Relaxed structures: La2Ni4ZnGa3

In La2Ni4ZnGa3, every Ga atom was replaced by Al or Tl. Each began in the structure of La2Ni4ZnGa3, and the atoms and the lattice relaxed within its symmetry.

La2Ni4ZnGa3 (P-4m2), unstable to distortion according to a learned potential, relaxed in PBEsol (GPAW):
{"group": "P-4m2", "cell": {"a": 4.195, "c": 9.627}, "sites": [["Ga", "1d", 0, 0, 0.5], ["Ga", "2g", 0, 0.5, 0.8804], ["La", "2g", 0, 0.5, 0.2436], ["Ni", "1a", 0, 0, 0], ["Ni", "1b", 0.5, 0.5, 0], ["Ni", "2g", 0, 0.5, 0.63], ["Zn", "1c", 0.5, 0.5, 0.5]]}

La2Ni4ZnAl3 (P-4m2), unstable to distortion according to a learned potential, relaxed in PBEsol (GPAW):
{"group": "P-4m2", "cell": {"a": 4.199, "c": 9.72}, "sites": [["Al", "1d", 0, 0, 0.5], ["Al", "2g", 0, 0.5, 0.8839], ["La", "2g", 0, 0.5, 0.2441], ["Ni", "1a", 0, 0, 0], ["Ni", "1b", 0.5, 0.5, 0], ["Ni", "2g", 0, 0.5, 0.6327], ["Zn", "1c", 0.5, 0.5, 0.5]]}

La2Ni4ZnTl3 (P-4m2), unstable to distortion according to a learned potential, relaxed in PBEsol (GPAW) (doubtful: two programs disagree under PBEsol):
{"group": "P-4m2", "cell": {"a": 4.642, "c": 9.181}, "sites": [["La", "2g", 0, 0.5, 0.2336], ["Ni", "1a", 0, 0, 0], ["Ni", "1b", 0.5, 0.5, 0], ["Ni", "2g", 0, 0.5, 0.5923], ["Tl", "1d", 0, 0, 0.5], ["Tl", "2g", 0, 0.5, 0.8667], ["Zn", "1c", 0.5, 0.5, 0.5]]}
